Relaxed structures: Au2Ag7

In Au2Ag7, a fraction x of the Au atoms was replaced by Cu. Every composition used one cell of 9 atoms with 2 of these sites, and the atoms and the lattice relaxed.

Au2Ag7 (P-31m), relaxed in PBEsol (our DFT code):
{"group": "P-31m", "cell": {"a": 4.973, "c": 7.022}, "sites": [["Ag", "1a", 0, 0, 0], ["Ag", "6k", 0, "1/3", 0.3346], ["Au", "2c", "1/3", "2/3", 0]]}

Au2Ag7 (P-31m), relaxed in MS-B86bl (VASP):
{"group": "P-31m", "cell": {"a": 5.01, "c": 7.084}, "sites": [["Ag", "1a", 0, 0, 0], ["Ag", "6k", 0, 0.3337, 0.3341], ["Au", "2c", "1/3", "2/3", 0]]}

Au2Ag7 (P-31m), relaxed in HISS (our DFT code):
{"group": "P-31m", "cell": {"a": 5.053, "c": 7.179}, "sites": [["Ag", "1a", 0, 0, 0], ["Ag", "6k", 0, 0.3339, 0.334], ["Au", "2c", "1/3", "2/3", 0]]}

Au2Ag7 (P-31m), relaxed in HSE06 (our DFT code):
{"group": "P-31m", "cell": {"a": 5.054, "c": 7.178}, "sites": [["Ag", "1a", 0, 0, 0], ["Ag", "6k", 0, 0.3338, 0.3342], ["Au", "2c", "1/3", "2/3", 0]]}

CuAuAg7 (P312), relaxed in PBEsol (our DFT code):
{"group": "P312", "cell": {"a": 4.914, "c": 6.941}, "sites": [["Ag", "1a", 0, 0, 0], ["Ag", "6l", 0.004, 0.3371, 0.3304], ["Au", "1e", "2/3", "1/3", 0], ["Cu", "1c", "1/3", "2/3", 0]]}

CuAuAg7 (P312), relaxed in MS-B86bl (VASP):
{"group": "P312", "cell": {"a": 4.956, "c": 7.003}, "sites": [["Ag", "1a", 0, 0, 0], ["Ag", "6l", 0.0038, 0.3373, 0.3299], ["Au", "1e", "2/3", "1/3", 0], ["Cu", "1c", "1/3", "2/3", 0]]}

CuAuAg7 (P312), relaxed in HISS (our DFT code):
{"group": "P312", "cell": {"a": 5.001, "c": 7.107}, "sites": [["Ag", "1a", 0, 0, 0], ["Ag", "6l", 0.0032, 0.3369, 0.3302], ["Au", "1e", "2/3", "1/3", 0], ["Cu", "1c", "1/3", "2/3", 0]]}

CuAuAg7 (P312), relaxed in HSE06 (our DFT code):
{"group": "P312", "cell": {"a": 5.001, "c": 7.104}, "sites": [["Ag", "1a", 0, 0, 0], ["Ag", "6l", 0.0034, 0.337, 0.3302], ["Au", "1e", "2/3", "1/3", 0], ["Cu", "1c", "1/3", "2/3", 0]]}

Cu2Ag7 (P-31m), relaxed in r2SCAN (our DFT code):
{"group": "P-31m", "cell": {"a": 4.922, "c": 6.902}, "sites": [["Ag", "1a", 0, 0, 0], ["Ag", "6k", 0, 0.3386, 0.3244], ["Cu", "2c", "1/3", "2/3", 0]]}

Cu2Ag7 (P-31m), relaxed in PBEsol (our DFT code):
{"group": "P-31m", "cell": {"a": 4.875, "c": 6.81}, "sites": [["Ag", "1a", 0, 0, 0], ["Ag", "6k", 0, 0.3383, 0.325], ["Cu", "2c", "1/3", "2/3", 0]]}

Cu2Ag7 (P-31m), relaxed in HSE06 (our DFT code):
{"group": "P-31m", "cell": {"a": 4.963, "c": 6.993}, "sites": [["Ag", "1a", 0, 0, 0], ["Ag", "6k", 0, 0.338, 0.3251], ["Cu", "2c", "1/3", "2/3", 0]]}
